Relaxed structures: Y3Zr2N4

One point defect at a time was put into Y3Zr2N4: Y vacancy (6-fold site); Zr-on-Y antisite (6-fold site); Zr vacancy. The perfect cell has 36 atoms. Its lattice was held, and the atoms relaxed.

Y3Zr2N4 (P-3m1), relaxed in PBEsol:
{"group": "P-3m1", "cell": {"a": 3.325, "c": 13.947}, "sites": [["N", "2c", 0, 0, 0.2846], ["N", "2d", "1/3", "2/3", 0.1028], ["Y", "1a", 0, 0, 0], ["Y", "2d", "1/3", "2/3", 0.3838], ["Zr", "2d", "1/3", "2/3", 0.8044]]}

Y3Zr2N4 (P-3m1), relaxed in r2SCAN+D3(BJ)-ATM:
{"group": "P-3m1", "cell": {"a": 3.349, "c": 14.001}, "sites": [["N", "2c", 0, 0, 0.284], ["N", "2d", "1/3", "2/3", 0.1028], ["Y", "1a", 0, 0, 0], ["Y", "2d", "1/3", "2/3", 0.3849], ["Zr", "2d", "1/3", "2/3", 0.8039]]}

A neutral Y vacancy (6-fold site) in Y3Zr2N4 (P-3m1), 36-atom cell, relaxed in r2SCAN:
{"group": "P-3m1", "cell": {"a": 6.716, "c": 14.042}, "sites": [["N", "2c", 0, 0, 0.2819], ["N", "2d", "1/3", "2/3", 0.8992], ["N", "6i", 0.0042, 0.5021, 0.7145], ["N", "6i", 0.1746, 0.3492, 0.1104], ["Y", "2d", "1/3", "2/3", 0.6173], ["Y", "3e", 0, 0.5, 0], ["Y", "6i", 0.1669, 0.3337, 0.3855], ["Zr", "2d", "1/3", "2/3", 0.1954], ["Zr", "6i", 0.1623, 0.3245, 0.8086]]}

A neutral Y vacancy (6-fold site) in Y3Zr2N4 (P-3m1), 36-atom cell, relaxed in PBEsol:
{"group": "P-3m1", "cell": {"a": 6.65, "c": 13.947}, "sites": [["N", "2c", 0, 0, 0.2829], ["N", "2d", "1/3", "2/3", 0.899], ["N", "6i", 0.0036, 0.5018, 0.714], ["N", "6i", 0.1739, 0.3478, 0.1098], ["Y", "2d", "1/3", "2/3", 0.6177], ["Y", "3e", 0, 0.5, 0], ["Y", "6i", 0.1666, 0.3331, 0.3849], ["Zr", "2d", "1/3", "2/3", 0.1954], ["Zr", "6i", 0.1625, 0.3251, 0.8086]]}

A neutral Y vacancy (6-fold site) in Y3Zr2N4 (P-3m1), 36-atom cell, relaxed in r2SCAN+D3(BJ)-ATM:
{"group": "P-3m1", "cell": {"a": 6.698, "c": 14.001}, "sites": [["N", "2c", 0, 0, 0.2822], ["N", "2d", "1/3", "2/3", 0.8991], ["N", "6i", 0.0041, 0.5021, 0.7142], ["N", "6i", 0.1744, 0.3488, 0.1103], ["Y", "2d", "1/3", "2/3", 0.6167], ["Y", "3e", 0, 0.5, 0], ["Y", "6i", 0.1668, 0.3337, 0.386], ["Zr", "2d", "1/3", "2/3", 0.1957], ["Zr", "6i", 0.1623, 0.3246, 0.8085]]}

A neutral Zr-on-Y antisite (6-fold site) in Y3Zr2N4 (P-3m1), 36-atom cell, relaxed in r2SCAN:
{"group": "P-3m1", "cell": {"a": 6.716, "c": 14.042}, "sites": [["N", "2c", 0, 0, 0.2823], ["N", "2d", "1/3", "2/3", 0.8984], ["N", "6i", 0.0007, 0.5004, 0.2814], ["N", "6i", 0.1608, 0.3216, 0.0982], ["Y", "2d", "1/3", "2/3", 0.6178], ["Y", "3e", 0, 0.5, 0], ["Y", "6i", 0.1669, 0.3337, 0.383], ["Zr", "1a", 0, 0, 0], ["Zr", "2d", "1/3", "2/3", 0.195], ["Zr", "6i", 0.166, 0.3319, 0.8059]]}

A neutral Zr-on-Y antisite (6-fold site) in Y3Zr2N4 (P-3m1), 36-atom cell, relaxed in PBEsol:
{"group": "P-3m1", "cell": {"a": 6.65, "c": 13.947}, "sites": [["N", "2c", 0, 0, 0.2831], ["N", "2d", "1/3", "2/3", 0.8983], ["N", "6i", 0.0007, 0.5004, 0.2824], ["N", "6i", 0.1611, 0.3223, 0.0983], ["Y", "2d", "1/3", "2/3", 0.6183], ["Y", "3e", 0, 0.5, 0], ["Y", "6i", 0.1669, 0.3337, 0.3823], ["Zr", "1a", 0, 0, 0], ["Zr", "2d", "1/3", "2/3", 0.194], ["Zr", "6i", 0.1661, 0.3322, 0.8063]]}

A neutral Zr-on-Y antisite (6-fold site) in Y3Zr2N4 (P-3m1), 36-atom cell, relaxed in r2SCAN+D3(BJ)-ATM:
{"group": "P-3m1", "cell": {"a": 6.698, "c": 14.001}, "sites": [["N", "2c", 0, 0, 0.2826], ["N", "2d", "1/3", "2/3", 0.8983], ["N", "6i", 0.0007, 0.5004, 0.2818], ["N", "6i", 0.1609, 0.3218, 0.0983], ["Y", "2d", "1/3", "2/3", 0.6172], ["Y", "3e", 0, 0.5, 0], ["Y", "6i", 0.1669, 0.3337, 0.3836], ["Zr", "1a", 0, 0, 0], ["Zr", "2d", "1/3", "2/3", 0.195], ["Zr", "6i", 0.166, 0.332, 0.8057]]}

A neutral Zr vacancy in Y3Zr2N4 (P-3m1), 36-atom cell, relaxed in r2SCAN:
{"group": "P3m1", "cell": {"a": 6.716, "c": 14.042}, "sites": [["N", "1a", 0, 0, 0.1018], ["N", "1b", "1/3", "2/3", 0.283], ["N", "1b", "1/3", "2/3", 0.7173], ["N", "1c", "2/3", "1/3", 0.8956], ["N", "3d", 0.179, 0.358, 0.9], ["N", "3d", 0.3329, 0.1665, 0.2835], ["N", "3d", 0.3588, 0.1794, 0.7069], ["N", "3d", 0.5021, 0.0042, 0.104], ["Y", "1a", 0, 0, 0.3858], ["Y", "1b", "1/3", "2/3", 0.004], ["Y", "1c", "2/3", "1/3", 0.6113], ["Y", "3d", 0.162, 0.324, 0.6253], ["Y", "3d", 0.3275, 0.1637, 0.9937], ["Y", "3d", 0.5, 0.0001, 0.3835], ["Zr", "1c", "2/3", "1/3", 0.1932], ["Zr", "3d", 0.0043, 0.5021, 0.8091], ["Zr", "3d", 0.1657, 0.3314, 0.1951]]}

A neutral Zr vacancy in Y3Zr2N4 (P-3m1), 36-atom cell, relaxed in PBEsol:
{"group": "P3m1", "cell": {"a": 6.65, "c": 13.947}, "sites": [["N", "1a", 0, 0, 0.1021], ["N", "1b", "1/3", "2/3", 0.2838], ["N", "1b", "1/3", "2/3", 0.7172], ["N", "1c", "2/3", "1/3", 0.8958], ["N", "3d", 0.1782, 0.3565, 0.8996], ["N", "3d", 0.3332, 0.1666, 0.2843], ["N", "3d", 0.358, 0.179, 0.707], ["N", "3d", 0.5018, 0.0037, 0.1038], ["Y", "1a", 0, 0, 0.385], ["Y", "1b", "1/3", "2/3", 0.004], ["Y", "1c", "2/3", "1/3", 0.6119], ["Y", "3d", 0.0001, 0.5, 0.3831], ["Y", "3d", 0.1622, 0.3245, 0.6252], ["Y", "3d", 0.3282, 0.1641, 0.994], ["Zr", "1c", "2/3", "1/3", 0.1934], ["Zr", "3d", 0.0044, 0.5022, 0.809], ["Zr", "3d", 0.1658, 0.3316, 0.1947]]}

A neutral Zr vacancy in Y3Zr2N4 (P-3m1), 36-atom cell, relaxed in r2SCAN+D3(BJ)-ATM:
{"group": "P3m1", "cell": {"a": 6.698, "c": 14.001}, "sites": [["N", "1a", 0, 0, 0.102], ["N", "1b", "1/3", "2/3", 0.2833], ["N", "1b", "1/3", "2/3", 0.7169], ["N", "1c", "2/3", "1/3", 0.8956], ["N", "3d", 0.1788, 0.3575, 0.8998], ["N", "3d", 0.3329, 0.1665, 0.2838], ["N", "3d", 0.3587, 0.1793, 0.7068], ["N", "3d", 0.5021, 0.0042, 0.1041], ["Y", "1a", 0, 0, 0.3863], ["Y", "1b", "1/3", "2/3", 0.004], ["Y", "1c", "2/3", "1/3", 0.6107], ["Y", "3d", 0, 0.5, 0.3841], ["Y", "3d", 0.162, 0.3239, 0.6248], ["Y", "3d", 0.3274, 0.1637, 0.9937], ["Zr", "1c", "2/3", "1/3", 0.1934], ["Zr", "3d", 0.004, 0.502, 0.8088], ["Zr", "3d", 0.1657, 0.3315, 0.1952]]}
